Computed properties of W4IrRh3Ni16 (P-43m)

W4IrRh3Ni16 was modelled from WRhNi4 (F-43m) by replacing 25% of the Rh by Ir in an ordered pattern.

Method
r2SCAN: meta-GGA DFT (VASP), gave the structure
PBEsol: plane-wave DFT (VASP), relaxed for itself
MACE-MPA-0: machine-learned potential, relaxed for itself

Computing times, on virtual CPUs of a shared Intel Xeon server
Method | k-points | One run
r2SCAN (VASP) | 5×5×5 | 3.2 min on 16 CPUs
PBEsol (VASP) | 5×5×5 | 2.2 min on 8 CPUs
MACE-MPA-0 | n/a | 1.4 s on 1 CPU
One run is the wall time to compute the 24-atom cell from scratch, at fixed geometry with those k-points, plus any analysis of its bands, orbitals and charges, which differs between methods.

The properties listed below are for a state with no moment on Ni. The density of states is a broadened average over interpolated bands, and can be 20% or more from the value at the Fermi level itself. The k-mesh alone can make changes of about 3% in the density of states, so its trend here is hardly resolved.

Structure
The crystal is cubic, P-43m (No. 215), with a = 6.536 Å. Its sites are Ni 12i (0.125, 0.125, 0.625), 4e (0.375, 0.375, 0.625); Ir 1a (0, 0, 0); Rh 3c (0, 1/2, 1/2); W 4e (0.249, 0.249, 0.249).

Properties
Property | r2SCAN | PBEsol | MACE-MPA-0
Formation energy (eV/atom) | −0.058 | −0.109 | −0.081
Volume per atom (Å³) | 11.63 | 11.51 | 12.02
Bulk modulus (GPa) | n/a | n/a | 300
Density of states within 0.4 eV of E_F (states/eV per atom) | 1.00 | 1.04 | n/a

It has no band gap in r2SCAN, and the states at the Fermi level are mainly Ni d.

Stability
At 0 K, MACE-MPA-0 finds no imaginary vibration at the zone centre.